Relaxed structures: WN

Biaxial strain was applied to WN in the (0001) plane. Positive strain is tensile. The atoms and the rest of the lattice relaxed, so that the only stress is the imposed one.

WN (P-6m2), -1% biaxial strain in the (0001) plane, relaxed in LDA:
{"group": "P-6m2", "cell": {"a": 2.799, "c": 2.878}, "sites": [["N", "1e", "2/3", "1/3", 0], ["W", "1b", 0, 0, 0.5]]}

WN (P-6m2), +1% biaxial strain in the (0001) plane, relaxed in LDA:
{"group": "P-6m2", "cell": {"a": 2.855, "c": 2.837}, "sites": [["N", "1e", "2/3", "1/3", 0], ["W", "1b", 0, 0, 0.5]]}

WN (P-6m2), +2% biaxial strain in the (0001) plane, relaxed in LDA:
{"group": "P-6m2", "cell": {"a": 2.883, "c": 2.816}, "sites": [["N", "1e", "2/3", "1/3", 0], ["W", "1b", 0, 0, 0.5]]}

WN (P-6m2), +2% biaxial strain in the (0001) plane, other dimensions held, relaxed in LDA:
{"group": "P-6m2", "cell": {"a": 2.883, "c": 2.858}, "sites": [["N", "1e", "2/3", "1/3", 0], ["W", "1b", 0, 0, 0.5]]}
